Ho2Co4Cu2P5 (I4/mmm)

The starting structure is that of Eu2Cu6P5 (I4/mmm), with Eu replaced by Ho, and the Cu on one of its sites replaced by Co.

VASP relaxed the atoms and the lattice in PBE, with PBE PAW potentials (P, Co, Cu, Ho_3), a 520 eV cutoff, Gaussian smearing of 0.1 eV and 7×7×7 k-points along the computed cell's own vectors. The spins are collinear and spin–orbit coupling is left out, so no moment has an orbital part. An atom's moment is the part within a sphere round it, so the atoms' moments needn't add up to the cell's.

Computing times, on virtual CPUs of a shared server
Method | k-points | Work | Runs | Total CPU time
PBE (VASP) | 7×7×7 | 1 cell of 13 atoms, relaxed | 7 | 5.6 h
A total includes any relaxation, mostly from another method's geometry, and further runs for band edges, spin states, other properties or references, whose cells and meshes can differ.

The 4f electrons of Ho are frozen in the core, as in Ho³⁺, so no computed moment includes theirs. By Hund's rules the free ion has 10 μB, from spin and orbit together, and a crystal's field can lower that. The PBE formation energy is against the pure elements, each relaxed by the same method, and has no fitted corrections. In a test on known compounds, such values lay typically 0.05 eV per atom from measured enthalpies, and over 0.18 in one case of ten. It doesn't show whether the crystal is stable against other compounds.

The crystal is tetragonal (I4/mmm). Its 13-atom cell in extended XYZ format, in Å:
13
Lattice="0 -3.7394 0 -3.7394 0 0 1.8697 -1.8697 -12.9418" pbc="T T T"
P -1.87 -1.87 0
P 0 -3.739 -2.42
P -1.87 -1.87 -10.522
P 0 -3.739 -4.957
P -1.87 -1.87 -7.985
Co 0 -1.87 -1.284
Co -1.87 -3.739 -1.284
Co -1.87 -3.739 -11.658
Co 0 -1.87 -11.658
Cu -1.87 -3.739 -6.471
Cu 0 -1.87 -6.471
Ho 0 -3.739 -9.152
Ho -1.87 -1.87 -3.79

Spin moments in μB, without the 4f electrons of Ho, in the same order of atoms:
PBE: 0.00 0.00 0.00 0.00 0.00 0.00 0.00 0.00 0.00 0.00 0.00 0.00 0.00

Net spin moment of the 13-atom cell, without the 4f electrons of Ho: PBE gives 0.02 μB
Formation energy: PBE gives −0.780 eV/atom
Volume: PBE gives 13.92 Å³ per atom

In PBE the state given has no atom with a moment of 0.1 μB or more, and no gap or one of under 0.1 eV. Its spins started with sizes of 2.5 μB on Co. The crystal was first relaxed from a start with parallel spins, and two other patterns of signs were then tried at that geometry. Both ended with much the same moments as the first. An order that wasn't tried may lie lower. The relaxation kept the symmetry of the atoms and their starting spins. Any distortions of under 0.02 Å were then averaged out.